Relaxed structures: PbClI

In PbClI, one Cl atom in 8 was replaced by S, Se or Te. All runs used one cell of 24 atoms, in which the atoms and the lattice relaxed.

PbClI (Pnma), relaxed in PBE (VASP):
{"group": "Pnma", "cell": {"a": 8.697, "b": 4.408, "c": 11.265}, "sites": [["Cl", "4c", 0.1554, 0.75, 0.038], ["I", "4c", 0.0169, 0.25, 0.3142], ["Pb", "4c", 0.1353, 0.25, 0.8569]]}

S substituting for Cl in PbClI (Pnma), 1 in 8, spin-polarized, relaxed in PBE (VASP):
24
Lattice="0 -8.885 0 8.8479 -4.4425 -0.2699 -0.3495 4.4425 10.6605" pbc="T T T"
Cl 7.507 -12.236 0.092
Cl 7.507 -7.755 0.092
Pb 1.136 -7.744 1.554
Pb 1.136 -3.362 1.554
I 4.467 -9.996 1.811
I 4.388 -5.553 1.82
I 8.675 -9.996 3.208
I 8.575 -5.553 3.193
Pb 5.605 -7.653 3.864
Pb 5.605 -3.453 3.864
Cl 2.907 -7.841 4.659
Cl 2.907 -3.265 4.659
S 5.6 -5.553 5.811
Cl 5.554 -1.111 5.82
Pb 2.977 -5.553 6.609
Pb 2.883 -1.111 6.729
I -0.15 -3.307 7.131
I -0.15 1.086 7.131
Pb 7.204 -5.553 8.581
I 4.152 -3.359 8.642
I 4.152 1.138 8.642
Pb 7.344 -1.111 8.781
Cl 0.968 -1.111 10.228
Cl 1.03 3.332 10.213

Se substituting for Cl in PbClI (Pnma), 1 in 8, spin-polarized, relaxed in PBE (VASP):
24
Lattice="0 -8.888 0 8.7978 -4.444 -0.2165 -0.2813 4.444 10.9111" pbc="T T T"
Cl 7.437 -12.257 0.177
Cl 7.437 -7.741 0.177
Pb 1.128 -7.761 1.585
Pb 1.128 -3.349 1.585
I 4.348 -9.999 1.924
I 4.352 -5.555 1.893
I 8.577 -9.999 3.289
I 8.599 -5.555 3.295
Pb 5.573 -7.716 3.867
Pb 5.573 -3.394 3.867
Cl 2.925 -7.766 4.824
Cl 2.925 -3.344 4.824
Cl 5.571 -1.111 5.862
Se 5.76 -5.555 6.058
Pb 2.946 -1.111 6.824
Pb 3.021 -5.555 6.86
I -0.106 -3.319 7.375
I -0.106 1.097 7.375
I 4.202 -3.284 8.816
I 4.202 1.062 8.816
Pb 7.267 -5.555 8.948
Pb 7.333 -1.111 9.102
Cl 1.035 -1.111 10.511
Cl 1.072 3.333 10.484

Te substituting for Cl in PbClI (Pnma), 1 in 8, spin-polarized, relaxed in PBE (VASP):
24
Lattice="0 -8.8724 0 8.8241 -4.4362 -0.0905 -0.1178 4.4362 11.3274" pbc="T T T"
Cl 7.444 -12.22 0.285
Cl 7.444 -7.743 0.285
Pb 1.113 -7.753 1.588
Pb 1.113 -3.338 1.588
I 4.211 -9.981 2.076
I 4.278 -5.545 2.088
I 8.592 -9.982 3.418
I 8.658 -5.545 3.404
Pb 5.527 -7.746 4.002
Pb 5.527 -3.344 4.002
Cl 2.995 -7.729 5.18
Cl 2.995 -3.361 5.18
Cl 5.694 -1.109 6.038
Te 6.056 -5.545 6.386
Pb 3.154 -1.109 7.171
Pb 3.156 -5.545 7.283
I 0.084 -3.347 7.771
I 0.084 1.129 7.771
I 4.41 -3.251 9.189
I 4.41 1.033 9.189
Pb 7.534 -5.545 9.505
Pb 7.533 -1.109 9.634
Cl 1.231 -1.109 10.908
Cl 1.233 3.327 10.899
